Relaxed structures: Cd8Se7Te

In Cd8Se7Te, one Se atom in 14 (site 4 of 5) was replaced by P, S or As. All runs used one cell of 32 atoms, in which the atoms and the lattice relaxed.

Cd8Se7Te (Pm), relaxed in r2SCAN:
{"group": "Pm", "cell": {"a": 7.142, "b": 8.752, "c": 7.577, "beta": 90.01}, "sites": [["Cd", "1a", 0.4948, 0, 0.1618], ["Cd", "1a", 0.9985, 0, 0.8336], ["Cd", "1b", 0.0232, 0.5, 0.834], ["Cd", "1b", 0.4962, 0.5, 0.1852], ["Cd", "2c", 0.4961, 0.2392, 0.6597], ["Cd", "2c", 0.9972, 0.2488, 0.333], ["Se", "1a", 0.1216, 0, 0.1657], ["Se", "1a", 0.6254, 0, 0.8342], ["Se", "1b", 0.1238, 0.5, 0.1733], ["Se", "2c", 0.1241, 0.2463, 0.6641], ["Se", "2c", 0.6237, 0.2447, 0.3318], ["Te", "1b", 0.6275, 0.5, 0.8351]]}

P substituting for Se (site 4 of 5) in Cd8Se7Te (Pm), 1 in 14, relaxed in r2SCAN:
32
Lattice="-7.1667 0 -7.5874 7.1685 0 -7.5892 -7.1676 -8.6343 0.0009" pbc="T T T"
Te -4.495 -4.372 -13.924
Cd 0.173 0 -13.911
Cd -3.549 -6.72 -12.615
Cd -3.548 -2.071 -12.592
Se -0.907 -2.108 -12.63
Cd -7.147 -6.488 -10.132
Se -4.476 -6.508 -10.128
Se -4.473 -2.092 -10.124
Cd 0.021 -2.147 -10.133
Se 2.692 -2.126 -10.128
Cd -3.551 -4.3 -8.993
Se -8.06 -4.315 -8.892
Se -0.893 -4.319 -8.893
Se -0.89 0 -8.853
Cd 3.616 0 -8.826
Cd -3.578 0 -8.684
P -4.494 0 -6.357
Se 2.664 0 -6.351
Cd -7.329 -4.306 -6.328
Te -4.496 -4.262 -6.335
Cd -0.161 -4.328 -6.329
Cd -0.003 0 -6.35
Cd -3.549 -6.564 -5.004
Se -8.06 -6.503 -5.02
Se -0.908 -6.526 -5.042
Se -0.892 -2.131 -5.021
Cd -3.55 -1.914 -5.027
Cd -7.141 -6.509 -2.517
Se -4.474 -6.542 -2.535
Cd 0.026 -2.126 -2.518
Cd -3.552 -4.334 -1.405
Se -0.897 0 -1.218

P substituting for Se (site 4 of 5) in Cd8Se7Te (Pm), 1 in 14, relaxed in PBEsol:
32
Lattice="-7.1055 0 -7.5129 7.1084 0 -7.5156 -7.107 -8.5573 0.0013" pbc="T T T"
Te -4.457 -4.332 -13.784
Cd 0.172 0 -13.776
Cd -3.52 -6.658 -12.497
Cd -3.519 -2.053 -12.47
Se -0.899 -2.088 -12.508
Cd -7.084 -6.428 -10.032
Se -4.438 -6.448 -10.031
Se -4.435 -2.072 -10.021
Cd 0.023 -2.129 -10.034
Se 2.669 -2.109 -10.032
Cd -3.521 -4.262 -8.9
Se -7.993 -4.276 -8.804
Se -0.886 -4.281 -8.805
Se -0.882 0 -8.768
Cd 3.585 0 -8.744
Cd -3.543 0 -8.599
Cd -7.261 -4.268 -6.265
Cd -0.154 -4.289 -6.266
Te -4.458 -4.226 -6.27
P -4.457 0 -6.296
Cd -0.002 0 -6.286
Se 2.641 0 -6.291
Cd -3.52 -6.504 -4.956
Se -0.9 -6.469 -4.994
Se -7.994 -6.444 -4.971
Se -0.887 -2.113 -4.973
Cd -3.522 -1.899 -4.983
Cd -7.079 -6.451 -2.492
Se -4.436 -6.485 -2.507
Cd 0.028 -2.106 -2.493
Cd -3.522 -4.295 -1.386
Se -0.89 0 -1.204

P substituting for Se (site 4 of 5) in Cd8Se7Te (Pm), 1 in 14, relaxed in HSE06:
32
Lattice="-7.1741 0 -7.6454 7.1818 0 -7.6526 -7.178 -8.598 0.0036" pbc="T T T"
Te -4.498 -4.394 -14.053
Cd 0.155 0 -14.018
Cd -3.536 -6.705 -12.675
Cd -3.556 -2.079 -12.696
Se -0.907 -2.106 -12.72
Cd -7.16 -6.462 -10.209
Se -4.481 -6.485 -10.203
Se -4.476 -2.088 -10.227
Cd 0.018 -2.136 -10.213
Se 2.697 -2.113 -10.206
Cd -3.549 -4.276 -9.066
Se -0.889 -4.301 -8.952
Se -8.067 -4.297 -8.948
Se -0.889 0 -8.912
Cd 3.634 0 -8.886
Cd -3.587 0 -8.773
Cd -7.34 -4.287 -6.379
Cd -0.162 -4.311 -6.383
Te -4.502 -4.204 -6.404
P -4.507 0 -6.435
Cd 0.009 0 -6.41
Se 2.68 0 -6.409
Se -8.062 -6.48 -5.052
Se -0.911 -6.492 -5.071
Se -0.884 -2.118 -5.055
Cd -3.56 -6.519 -5.048
Cd -3.54 -1.893 -5.027
Se -4.48 -6.51 -2.578
Cd -7.15 -6.479 -2.537
Cd 0.028 -2.119 -2.54
Cd -3.553 -4.322 -1.417
Se -0.889 0 -1.223

S substituting for Se (site 4 of 5) in Cd8Se7Te (Pm), 1 in 14, relaxed in r2SCAN:
32
Lattice="-7.1218 0 -7.5549 7.1231 0 -7.5561 -7.1224 -8.7313 0.0006" pbc="T T T"
Te -4.465 -4.366 -13.86
Cd 0.104 0 -13.853
Cd -3.574 -6.702 -12.588
Se -0.854 -2.14 -12.58
Cd -3.508 -2.087 -12.524
Cd -7.109 -6.568 -10.06
Se -4.442 -6.616 -10.084
Cd 0.014 -2.163 -10.061
Se 2.68 -2.116 -10.084
Se -4.441 -2.129 -10.046
Cd -3.545 -4.382 -8.966
Se -8.008 -4.364 -8.868
Se -0.886 -4.367 -8.868
Se -0.896 0 -8.791
Cd 3.62 0 -8.77
Cd -3.565 0 -8.699
Cd -7.291 -4.377 -6.3
Te -4.465 -4.366 -6.305
Cd -0.169 -4.355 -6.3
S -4.451 0 -6.301
Cd 0.026 0 -6.297
Se 2.681 0 -6.295
Se -8.036 -6.591 -5.024
Cd -3.509 -6.645 -4.969
Se -0.855 -6.592 -5.024
Se -0.913 -2.14 -5.024
Cd -3.575 -2.029 -5.033
Cd -7.107 -6.559 -2.528
Se -4.442 -6.603 -2.49
Cd 0.016 -2.172 -2.528
Cd -3.545 -4.349 -1.411
Se -0.839 0 -1.237

S substituting for Se (site 4 of 5) in Cd8Se7Te (Pm), 1 in 14, relaxed in PBEsol:
32
Lattice="-7.0616 0 -7.4873 7.0627 0 -7.4882 -7.0621 -8.6523 0.0005" pbc="T T T"
Te -4.427 -4.325 -13.736
Cd 0.105 0 -13.729
Cd -3.546 -6.642 -12.478
Se -0.847 -2.121 -12.468
Cd -3.478 -2.068 -12.412
Se -4.405 -6.555 -9.994
Cd -7.048 -6.508 -9.97
Se -4.404 -2.11 -9.955
Cd 0.014 -2.145 -9.97
Se 2.657 -2.097 -9.994
Cd -3.515 -4.342 -8.884
Se -7.941 -4.325 -8.786
Se -0.879 -4.328 -8.787
Se -0.889 0 -8.714
Cd 3.591 0 -8.692
Cd -3.535 0 -8.62
Cd -7.227 -4.338 -6.242
Te -4.428 -4.327 -6.248
Cd -0.164 -4.315 -6.243
S -4.415 0 -6.246
Cd 0.025 0 -6.24
Se 2.658 0 -6.239
Se -7.97 -6.531 -4.979
Se -0.847 -6.531 -4.98
Se -0.908 -2.121 -4.98
Cd -3.547 -2.011 -4.99
Cd -3.478 -6.584 -4.924
Cd -7.047 -6.499 -2.506
Se -4.405 -6.543 -2.468
Cd 0.015 -2.153 -2.506
Cd -3.515 -4.31 -1.396
Se -0.832 0 -1.226

S substituting for Se (site 4 of 5) in Cd8Se7Te (Pm), 1 in 14, relaxed in HSE06:
32
Lattice="-7.1303 0 -7.568 7.1312 0 -7.5688 -7.1308 -8.7458 0.0004" pbc="T T T"
Te -4.468 -4.374 -13.883
Cd 0.101 0 -13.877
Cd -3.579 -6.712 -12.61
Se -0.857 -2.145 -12.602
Cd -3.515 -2.091 -12.548
Cd -7.119 -6.578 -10.079
Se -4.447 -6.623 -10.102
Cd 0.012 -2.168 -10.079
Se -4.446 -2.135 -10.064
Se 2.683 -2.123 -10.102
Cd -3.548 -4.388 -8.977
Se -8.017 -4.372 -8.88
Se -0.886 -4.374 -8.881
Se -0.896 0 -8.807
Cd 3.619 0 -8.788
Cd -3.571 0 -8.717
Cd -7.295 -4.383 -6.31
Te -4.469 -4.372 -6.315
Cd -0.164 -4.363 -6.31
S -4.456 0 -6.312
Cd 0.024 0 -6.307
Se 2.685 0 -6.306
Cd -3.516 -6.655 -4.979
Se -8.044 -6.601 -5.033
Se -0.857 -6.601 -5.034
Se -0.913 -2.145 -5.034
Cd -3.579 -2.033 -5.042
Cd -7.117 -6.57 -2.531
Se -4.447 -6.611 -2.496
Cd 0.014 -2.176 -2.532
Cd -3.548 -4.358 -1.408
Se -0.843 0 -1.239

As substituting for Se (site 4 of 5) in Cd8Se7Te (Pm), 1 in 14, relaxed in r2SCAN:
32
Lattice="-7.1843 0 -7.6218 7.1898 0 -7.627 -7.187 -8.6248 0.0026" pbc="T T T"
Te -4.507 -4.404 -13.999
Cd 0.083 0 -13.973
Cd -3.582 -2.089 -12.67
Se -0.934 -2.12 -12.679
Cd -3.507 -6.685 -12.61
Cd -7.164 -6.473 -10.187
Se -4.49 -6.491 -10.155
Cd 0.023 -2.152 -10.189
Se -4.484 -2.101 -10.194
Se 2.697 -2.134 -10.157
Cd -3.549 -4.284 -9.028
Se -8.078 -4.31 -8.926
Se -0.891 -4.314 -8.929
Se -0.866 0 -8.901
Cd 3.616 0 -8.864
Cd -3.552 0 -8.803
Cd -7.345 -4.292 -6.361
Cd -0.158 -4.333 -6.364
Te -4.51 -4.22 -6.375
As -4.52 0 -6.408
Cd 0.002 0 -6.387
Se 2.672 0 -6.386
Se -0.937 -6.504 -5.054
Se -8.048 -6.492 -5.036
Cd -3.584 -6.536 -5.045
Se -0.861 -2.133 -5.038
Cd -3.51 -1.94 -4.986
Se -4.487 -6.524 -2.569
Cd -7.153 -6.501 -2.517
Cd 0.034 -2.124 -2.52
Cd -3.552 -4.341 -1.403
Se -0.917 0 -1.235

As substituting for Se (site 4 of 5) in Cd8Se7Te (Pm), 1 in 14, relaxed in PBEsol:
32
Lattice="-7.1238 0 -7.5415 7.1279 0 -7.5454 -7.1259 -8.558 0.0019" pbc="T T T"
Te -4.471 -4.364 -13.846
Cd 0.078 0 -13.826
Cd -3.48 -6.628 -12.486
Cd -3.554 -2.073 -12.536
Se -0.928 -2.103 -12.546
Cd -7.102 -6.421 -10.079
Se -4.447 -2.084 -10.078
Cd 0.024 -2.137 -10.081
Se 2.673 -2.12 -10.051
Se -4.453 -6.439 -10.049
Cd -3.521 -4.253 -8.927
Se -8.011 -4.277 -8.833
Se -0.885 -4.281 -8.835
Se -0.857 0 -8.809
Cd 3.582 0 -8.776
Cd -3.515 0 -8.711
Cd -7.277 -4.259 -6.293
Cd -0.151 -4.299 -6.295
Te -4.473 -4.194 -6.302
As -4.484 0 -6.338
Cd 0.001 0 -6.316
Se 2.648 0 -6.317
Cd -3.556 -6.485 -4.992
Se -0.93 -6.455 -5.003
Se -7.981 -6.44 -4.985
Se -0.855 -2.118 -4.987
Cd -3.482 -1.93 -4.943
Cd -7.092 -6.45 -2.491
Se -4.449 -6.474 -2.535
Cd 0.034 -2.108 -2.493
Cd -3.523 -4.305 -1.384
Se -0.911 0 -1.224

As substituting for Se (site 4 of 5) in Cd8Se7Te (Pm), 1 in 14, relaxed in HSE06:
32
Lattice="-7.1945 0 -7.6558 7.1979 0 -7.659 -7.1962 -8.6201 0.0016" pbc="T T T"
Te -4.516 -4.425 -14.071
Cd 0.063 0 -14.032
Cd -3.591 -2.1 -12.732
Se -0.938 -2.124 -12.726
Cd -3.506 -6.684 -12.647
Se -4.491 -2.105 -10.252
Cd -7.178 -6.471 -10.228
Se -4.497 -6.49 -10.195
Cd 0.018 -2.15 -10.23
Se 2.699 -2.13 -10.197
Cd -3.553 -4.279 -9.07
Se -8.089 -4.308 -8.957
Se -0.892 -4.312 -8.959
Cd -3.561 0 -8.862
Se -0.869 0 -8.932
Cd 3.624 0 -8.896
As -4.534 0 -6.455
Cd -7.356 -4.289 -6.387
Cd -0.16 -4.331 -6.389
Te -4.517 -4.195 -6.414
Cd 0.006 0 -6.416
Se 2.681 0 -6.413
Se -8.055 -6.491 -5.056
Cd -3.593 -6.52 -5.075
Se -0.94 -6.496 -5.069
Se -0.859 -2.129 -5.057
Cd -3.508 -1.936 -4.989
Se -4.493 -6.515 -2.595
Cd -7.162 -6.493 -2.53
Cd 0.034 -2.127 -2.532
Cd -3.555 -4.341 -1.413
Se -0.913 0 -1.241
